Computed properties of SrMg2F6 (P-3m1)

This crystal was modelled from SrCa2F6 (P-3m1; itself made from CaF2 by substitution) by replacing Ca by Mg.

How was it computed?
We optimised the atoms and lattice with plane-wave PBEsol in our DFT code, keeping the symmetry. We then ran the hybrid HSE06@PBE (GPAW) on the result. For comparison we relaxed it with the machine-learned potential SevenNet-l3i5.

Computing times, on virtual CPUs of a shared Intel Xeon (Granite Rapids) server
Method | k-points | One run
PBEsol (our DFT code) | 8×8×3 | 7.6 s on 1 CPU
HSE06@PBE (GPAW) | 4×4×2 | not given
SevenNet-l3i5 | n/a | under 1 s on 1 CPU
One run is the wall time to compute the 9-atom cell from scratch, at fixed geometry with those k-points, plus any analysis of its bands, orbitals and charges, which differs between methods.

A machine-learned potential finds that this structure, once disturbed, distorts and gains at least 69 meV per atom.

Where are the atoms?
The crystal is trigonal (P-3m1). Its primitive cell in POSCAR format:
SrMg2F6
1.0
3.7757 0 0
-1.8878 3.2698 0
0 0 8.7499
F Mg Sr
6 2 1
Direct
0.3333 0.6667 0.6146
0 0 0.7823
0 0 0.2177
0.6667 0.3333 0.3854
0.6667 0.3333 0.9216
0.3333 0.6667 0.0784
0.3333 0.6667 0.8518
0.6667 0.3333 0.1482
0 0 0.5

Sr has 8 F at 2.40 to 2.47 Å; Mg has 8 F at 1.98 to 2.26 Å.

What is known of its stability?
At 0 K, PBEsol finds it unstable against strain.

What does the calculation predict?
Property | Method and value
Band gap (eV) | PBEsol gives 5.95, HSE06@PBE gives 8.21
Formation energy (eV/atom) | PBEsol gives −3.518, SevenNet-l3i5 gives −3.540
Volume per atom (Å³) | PBEsol gives 12.00, SevenNet-l3i5 gives 12.50
Harmonic-mean electron mass (m_e) | PBEsol gives 0.493
Harmonic-mean hole mass (m_e) | PBEsol gives 3.09
Mean electronic permittivity | PBEsol gives 2.26

In PBEsol the gap is indirect.